Crystal record: V3Ge2Sn (Imm2)

This crystal was modelled from Si3Ge2Sn (Imm2; itself made from Ge by substitution) by replacing Si by V.

How was it computed?
r2SCAN: meta-GGA DFT (our DFT code), gave the structure
PBEsol: plane-wave DFT (our DFT code), relaxed for itself
PET-OMat-S: machine-learned potential, relaxed for itself

Computing times, on virtual CPUs of a shared AMD EPYC server
Method | k-points | One run
r2SCAN (our DFT code) | 9×9×9 | 1.9 min on 2 CPUs
PBEsol (our DFT code) | 9×9×9 | 1.9 min on 1 CPU
r2SCAN+SOC (VASP) | 9×9×9 | not given
revTPSS (VASP) | 9×9×9 | not given
HSE06 (VASP) | 5×5×5 | not given
PET-OMat-S | n/a | under 1 s on 1 CPU
One run is the wall time to compute the 6-atom cell from scratch, at fixed geometry with those k-points, plus any analysis of its bands, orbitals and charges, which differs between methods.

An atom moved by 1.7 Å as the cell relaxed, so its bonds may not be those that it was built with. The cell's proportions changed by 41% as it relaxed. A machine-learned potential finds that this structure, once disturbed, distorts and gains at least 179 meV per atom. r2SCAN tends to overstate a metal's moments. The density of states is a broadened average over interpolated bands, and can be 20% or more from the value at the Fermi level itself. The spins were started parallel, and another order may lie lower.

Where are the atoms?
{"space_group": "Imm2 (No. 44)", "abc_angstrom": [3.187, 4.048, 17.523], "angles": [90, 90, 90], "sites": [["V", "2a", 0, 0, 0.3702], ["V", "2a", 0, 0, 0.6161], ["V", "2b", 0.5, 0, 0.4891], ["Ge", "2a", 0, 0, 0.0843], ["Ge", "2b", 0, 0.5, 0.4532], ["Sn", "2b", 0.5, 0, 0.2372]]}

What does the calculation predict?
Formation energy (eV/atom): PBEsol gives 0.184, PET-OMat-S gives 0.182
Spin moment per atom (μB): PBEsol gives 0.20
Volume per atom (Å³): PBEsol gives 17.57, PET-OMat-S gives 18.15
Density of states at E_F (states/eV per atom): PBEsol gives 1.01

The hybrid HISS in our DFT code has no result, as its electronic state failed the program's own checks.

What is known of its stability?
At 0 K, r2SCAN finds it unstable, with imaginary vibration at the zone centre (down to 29i cm⁻¹). In r2SCAN it is unstable against its elements.